In7PAs2Sb4 (R3m)

In7PAs2Sb4 was modelled from Ga7PAs2Sb4 (R3m; itself made from GaSb by substitution) by replacing Ga by In.

Method
The geometry is from r2SCAN (VASP, 520 eV cutoff) under symmetry constraints. Values from PBEsol (VASP) and the machine-learned potential PET-OMAD-S follow a separate relaxation.

Computing times, on virtual CPUs of a shared Intel Xeon server
Method | k-points | One run
r2SCAN (VASP) | 6×6×6 | 2.8 min on 16 CPUs
PBEsol (VASP) | 6×6×6 | 3.3 min on 8 CPUs
MS1 (VASP) | 6×6×6 | 6.2 min on 6 CPUs
HSE06 (VASP) | 3×3×3 | 10 min on 16 CPUs
PET-OMAD-S | n/a | under 1 s on 1 CPU
One run is the wall time to compute the 14-atom cell from scratch, at fixed geometry with those k-points, plus any analysis of its bands, orbitals and charges, which differs between methods.

The formation energy's elemental references include orthorhombic P.

Structure
The crystal is trigonal (R3m). Its primitive cell in extended XYZ format, in Å:
14
Lattice="2.2416 3.8825 0 -2.2416 3.8825 0 0 -2.5883 25.6399" pbc="T T T"
P 0 5.177 17.292
In 0 0 0.103
In 0 0 21.877
In 0 2.588 17.999
In 0 5.177 14.73
In 0 0 10.864
In 0 2.588 7.407
In 0 5.177 3.964
As 0 2.588 10.059
As 0 5.177 6.605
Sb 0 0 24.703
Sb 0 2.588 20.844
Sb 0 0 13.698
Sb 0 0 2.923

Stability
At 0 K, PET-OMAD-S finds no imaginary vibration in a supercell of 56 atoms.

Properties
Formation energy (eV/atom): r2SCAN gives −0.264, PBEsol gives −0.089, PET-OMAD-S gives −0.096
Volume per atom (Å³): r2SCAN gives 31.88, PBEsol gives 31.41, PET-OMAD-S gives 31.37
Bulk modulus (GPa): PET-OMAD-S gives 46

It has no band gap in r2SCAN.